Ni4In5 (I4/mmm)

This crystal was modelled from Ni4Cu5 (I4/mmm) by replacing Cu by In.

Our DFT code relaxed the cell in r2SCAN, with our DFT code's soft PAW datasets, plane waves to 500 eV, Gaussian smearing of 0.1 eV. A copy was also relaxed with the hybrid HSE06 (our DFT code) and PBEsol (our DFT code).

Computing times, on virtual CPUs of a shared AMD EPYC server
Method | k-points | One run
r2SCAN (our DFT code) | 10×10×10 | 89 s on 1 CPU
PBEsol (our DFT code) | 10×10×10 | 73 s on 1 CPU
r2SCAN+rVV10 (our DFT code) | 10×10×10 | 66 s on 1 CPU
mTASK (VASP) | 10×10×10 | not given
HSE06 (our DFT code) | 10×10×10 | 60 s on 16 CPUs
HISS (our DFT code) | 10×10×10 | 60 s on 16 CPUs
PBEsol+DMFT (w2dynamics) | 10×10×10 | not given
One run is the wall time to compute the 9-atom cell from scratch, at fixed geometry with those k-points, plus any analysis of its bands, orbitals and charges, which differs between methods. DMFT's k-points and times are for primitive cells, which can have fewer atoms, and one run covers its bands and all the iterations of its loop.

A machine-learned potential finds that this structure, once disturbed, distorts and gains at least 324 meV per atom. The properties listed below are for a state with no moment on Ni. HSE06 tends to make a metal's bands too wide and its moments too large, so a GGA is often nearer to measurement. The density of states is a broadened average over interpolated bands, and can be 20% or more from the value at the Fermi level itself.

The crystal is tetragonal (I4/mmm). Its primitive cell in JSON:
{"lattice_angstrom": [[-4.1694, 4.1694, 2.1516], [4.1694, -4.1694, 2.1516], [4.1694, 4.1694, -2.1516]], "species": ["Ni", "Ni", "Ni", "Ni", "In", "In", "In", "In", "In"], "fractional": [[0.0, 0.346, 0.346], [0.0, 0.654, 0.654], [0.346, 0.0, 0.346], [0.654, 0.0, 0.654], [0.0, 0.0, 0.0], [0.3236, 0.3236, 0.6472], [0.6764, 0.6764, 0.3528], [0.3236, 0.6764, 0.0], [0.6764, 0.3236, 0.0]]}

At 0 K, r2SCAN finds it unstable against strain. In r2SCAN it is unstable against its elements.

Property | r2SCAN | HSE06 | PBEsol
Formation energy (eV/atom) | 0.228 | 0.175 | 0.204
Volume per atom (Å³) | 16.62 | 16.74 | 16.35
Density of states at E_F (states/eV per atom) | 0.53 | 0.32 | 0.57
Highest phonon at Γ (cm⁻¹) | n/a | n/a | 198

It has no band gap in r2SCAN, and the states at the Fermi level are mainly Ni d. It has none in HSE06 or HISS either. Dynamical mean-field theory (PBEsol+DMFT in w2dynamics; U = 8.5 eV and J = 0.93 eV on Ni d) describes the paramagnet at 600 K. Such results depend on U and J. The paramagnet is a Fermi liquid. It has a mass enhancement of 1.5 and no large unscreened d moment.